Crystal record: Li2Be2GeS (P4mm)

Li2Be2GeS was derived from Li2Be2CTe (P4mm; itself made from LiBeAs by substitution) by replacing Te by S, then replacing C by Ge.

The geometry is from PBE (Quantum ESPRESSO, 40 Ry cutoff) under symmetry constraints. Single-point runs followed with G0W0@LDA (ABINIT) and mBJ (VASP). Values from the machine-learned potential SevenNet-0 follow a separate relaxation.

Computing times, on virtual CPUs of a shared server
Method | k-points | One run
PBE (Quantum ESPRESSO) | 8×8×5 | 63 s on 1 CPU
mBJ (VASP) | 8×8×5 | not given
HSE06@PBE (GPAW) | 4×4×3 | not given
G0W0@LDA (ABINIT) | 4×4×2 | not given
SevenNet-0 | n/a | under 1 s on 1 CPU
One run is the wall time to compute the 6-atom cell from scratch, at fixed geometry with those k-points, plus any analysis of its bands, orbitals and charges, which differs between methods.

The G0W0@LDA gap is rough, as its k-mesh is coarse. The formation energy's elemental references include the S8 molecule.

The crystal is tetragonal, P4mm (No. 99), with a = 3.705 Å, c = 6.087 Å. Its sites are Li 1b (1/2, 1/2, 0.344), 1a (0, 0, 0.653); Be 2c (0, 1/2, 0.008); Ge 1a (0, 0, 0.219); S 1b (1/2, 1/2, 0.768).

Property | Method and value
Band gap (eV) | PBE gives 0.46, G0W0@LDA gives 0.95, mBJ gives 0.95
Formation energy (eV/atom) | PBE gives −0.409, SevenNet-0 gives −0.444
Volume per atom (Å³) | PBE gives 13.93, SevenNet-0 gives 13.20
Harmonic-mean electron mass (m_e) | PBE gives 0.564
Harmonic-mean hole mass (m_e) | PBE gives 0.48, mBJ gives 0.49
Highest TO phonon at Γ (cm⁻¹) | PBE gives 525, SevenNet-0 gives 401

In PBE the gap is indirect; the valence edge is mainly Be p and Ge p; the conduction edge is mainly Be p and S s.

At 0 K, PBE finds it unstable, with imaginary vibration at the zone centre (down to 95i cm⁻¹).